Crystal record: IrPd3In4 (P4/mmm)

This crystal was derived from IrPd3Zn4 (P4/mmm) by replacing Zn by In.

How was it computed?
Our DFT code relaxed the cell in r2SCAN, with our DFT code's soft PAW datasets, plane waves to 500 eV, Gaussian smearing of 0.1 eV. A copy was also relaxed with PBEsol (our DFT code).

Computing times, on virtual CPUs of a shared AMD EPYC server
Method | k-points | One run
r2SCAN (our DFT code) | 11×11×3 | 44 s on 1 CPU
PBEsol (our DFT code) | 11×11×3 | 29 s on 1 CPU
r2SCAN-L (VASP) | 11×11×3 | not given
r2SCAN+SOC (our DFT code) | 11×11×3 | 44 s on 2 CPUs
HSE06 (our DFT code) | 9×9×3 | 34 s on 6 CPUs
One run is the wall time to compute the 8-atom cell from scratch, at fixed geometry with those k-points, plus any analysis of its bands, orbitals and charges, which differs between methods.

The resistivity is only the part that phonons cause in a perfect, ordered crystal, by the Boltzmann equation with harmonic phonons and no thermal expansion. In tests, half of 74 compounds measured 1.1 to 2 times r2SCAN's value, or 1.2 to 2.1 times PBEsol's, in part from their defects. A quarter measured more, carbides often several times as much, and a few about a third less than was computed. Spin-orbit coupling is left out, and can matter with Ir: in tests with Ta, W, Re, Ir and Pt, leaving it out put the resistivity 4 to 36% low. The mean over directions is the inverse of the mean conductivity, and is near a polycrystal's value.

What does the calculation predict?
Formation energy (eV/atom): r2SCAN gives −0.457, PBEsol gives −0.403
Volume per atom (Å³): r2SCAN gives 17.25, PBEsol gives 16.95
Resistivity from phonons at 300 K (mean over directions), in μΩ cm: r2SCAN gives 12.1, PBEsol gives 13.2
Bulk modulus (GPa): PBEsol gives 152

It has no band gap in r2SCAN. It has none in HSE06 either.

What is known of its stability?
At 0 K, r2SCAN finds no imaginary vibration in a supercell of 256 atoms.

Where are the atoms?
The crystal is tetragonal (P4/mmm). Its primitive cell in fractional coordinates:
a, b, c = 3.134, 3.134, 14.044 Å; α, β, γ = 90°, 90°, 90°
In 0.5 0.5 0.1232
In 0.5 0.5 0.8768
In 0.5 0.5 0.3753
In 0.5 0.5 0.6247
Pd 0 0 0.5
Pd 0 0 0.2499
Pd 0 0 0.7501
Ir 0 0 0